Relaxed structures: InSb

A uniaxial stress strained InSb along [010]. Positive strain is tensile. The atoms and the rest of the lattice relaxed, so that the only stress is the imposed one.

InSb (Pmmn), unstable to distortion according to a learned potential, relaxed in PBE (VASP):
{"group": "Pmmn", "origin": 2, "cell": {"a": 5.583, "b": 6.147, "c": 3.295}, "sites": [["In", "2a", 0.25, 0.25, 0.753], ["Sb", "2b", 0.25, 0.75, 0.7492]]}

InSb (Pmmn), -1% uniaxial strain along [010], relaxed in PBE (VASP):
{"group": "Pmmn", "origin": 2, "cell": {"a": 5.602, "b": 6.085, "c": 3.299}, "sites": [["In", "2a", 0.25, 0.25, 0.7532], ["Sb", "2b", 0.25, 0.75, 0.7493]]}

InSb (Pmmn), -2% uniaxial strain along [010], relaxed in PBE (VASP):
{"group": "Pmmn", "origin": 2, "cell": {"a": 5.723, "b": 6.024, "c": 3.256}, "sites": [["In", "2a", 0.25, 0.25, 0.7677], ["Sb", "2b", 0.25, 0.75, 0.7474]]}

InSb (Pmmn), -3% uniaxial strain along [010], relaxed in PBE (VASP):
{"group": "Pmmn", "origin": 2, "cell": {"a": 5.844, "b": 5.962, "c": 3.258}, "sites": [["In", "2a", 0.25, 0.25, 0.931], ["Sb", "2b", 0.25, 0.75, 0.737]]}

InSb (Pmmn), -3% uniaxial strain along [010], other dimensions held, relaxed in PBE (VASP):
{"group": "Pmmn", "origin": 2, "cell": {"a": 5.584, "b": 5.962, "c": 3.294}, "sites": [["In", "2a", 0.25, 0.25, 0.754], ["Sb", "2b", 0.25, 0.75, 0.7488]]}
